Computed properties of Ag2ReF6 (P-3m1)

This crystal was built from K2ReF6 (P-3m1) by replacing K by Ag.

The geometry is from PBEsol (GPAW, 600 eV cutoff) under symmetry constraints. Single-point runs followed with the hybrid HSE06 (Quantum ESPRESSO). Values from the machine-learned potential SevenNet-0+D3(BJ) and r2SCAN (VASP) follow a separate relaxation.

Computing times, on virtual CPUs of a shared AMD EPYC server
Method | k-points | One run
PBEsol (GPAW) | 5×5×6 | 2.9 min on 2 CPUs
r2SCAN (VASP) | 5×5×6 | not given
OFR2 (VASP) | 5×5×6 | not given
HSE06 (Quantum ESPRESSO) | 3×3×3 | not given
SevenNet-0+D3(BJ) | n/a | under 1 s on 1 CPU
One run is the wall time to compute the 9-atom cell from scratch, at fixed geometry with those k-points, plus any analysis of its bands, orbitals and charges, which differs between methods.

A machine-learned potential finds that this structure, once disturbed, distorts and gains at least 57 meV per atom. Spin-orbit coupling is left out of the properties listed below, though the crystal holds Re. The spins were started parallel, and another order may lie lower.

data_Ag2ReF6
_symmetry_space_group_name_H-M 'P-3m1'
_symmetry_Int_Tables_number 164
_cell_length_a 5.697
_cell_length_b 5.697
_cell_length_c 4.165
_cell_angle_alpha 90
_cell_angle_beta 90
_cell_angle_gamma 120
loop_
_atom_site_label
_atom_site_fract_x
_atom_site_fract_y
_atom_site_fract_z
F1 0.3434 0.1717 0.2359
Ag1 0.3333 0.6667 0.2773
Re1 0 0 0

Re has 6 F at 1.96 Å.

Property | PBEsol | HSE06 | SevenNet-0+D3(BJ) | r2SCAN
Band gap (eV) | 0.34 | 2.64 | n/a | 1.54
Formation energy (eV/atom) | −1.448 | n/a | −1.473 | −1.788
Spin moment per atom (μB) | 0.33 | 0.33 | n/a | 0.33
Volume per atom (Å³) | 13.01 | n/a | 13.58 | 13.10
Harmonic-mean electron mass (m_e) | 0.513 | n/a | n/a | 0.502
Harmonic-mean hole mass (m_e) | n/a | n/a | n/a | 5.57

In PBEsol the valence edge is mainly Re d and F p. In VASP, PBEsol gives a band gap of 0.52 eV.

At 0 K, PBEsol finds it unstable against strain.